Orthorhombic Co2PtCu3 from first principles

Co2PtCu3 was derived from Co2PtNi3 (Amm2; itself made from Ni by substitution) by replacing Ni by Cu.

Structure relaxed by PBEsol in the program VASP. Also run on that structure: r2SCAN (VASP). Relaxed separately: the machine-learned potential SevenNet-0.

Computing times, on virtual CPUs of a shared Intel Xeon server
Method | k-points | One run
PBEsol (VASP) | 15×10×15 | not given
r2SCAN (VASP) | 15×10×15 | not given
SevenNet-0 | n/a | under 1 s on 1 CPU
PBEsol+DMFT (w2dynamics) | 14×8×14 | 7.1 min on 16 CPUs
One run is the wall time to compute the 6-atom cell from scratch, at fixed geometry with those k-points, plus any analysis of its bands, orbitals and charges, which differs between methods. DMFT's k-points and times are for primitive cells, which can have fewer atoms, and one run covers its bands and all the iterations of its loop.

The density of states is a broadened average over interpolated bands, and can be 20% or more from the value at the Fermi level itself. The spins were started parallel, and another order may lie lower.

The crystal is orthorhombic (Amm2). Its primitive cell in extended XYZ format, in Å:
6
Lattice="0 -2.5953 0 4.1733 0 0 0 1.2977 6.5577" pbc="T T T"
Co 0 0 5.734
Co 0 -1.298 3.722
Cu 2.087 -1.298 5.201
Cu 0 0 1.371
Cu 2.087 -1.298 0.695
Pt 2.087 0 2.95

Formation energy (eV/atom): PBEsol gives 0.072, SevenNet-0 gives 0.057
Spin moment per atom (μB): PBEsol gives 0.60, r2SCAN gives 0.67
Volume per atom (Å³): PBEsol gives 11.84, SevenNet-0 gives 12.52
Bulk modulus (GPa): SevenNet-0 gives 159
Density of states within 0.4 eV of E_F (states/eV per atom): PBEsol gives 0.91, r2SCAN gives 0.67

It has no band gap in PBEsol, and the states at the Fermi level are mainly Co d. Dynamical mean-field theory (PBEsol+DMFT in w2dynamics; U = 7.3 eV and J = 0.88 eV on Co d) describes the paramagnet at 600 K. Such results depend on U and J. The paramagnet is a metal whose quasiparticles are damped, so its mass enhancement is rough. It has a mass enhancement of 2.9 and unscreened d moments of up to 1.3 μB.

At 0 K, SevenNet-0 finds no imaginary vibration in a supercell of 48 atoms. In PBEsol it is unstable against its elements.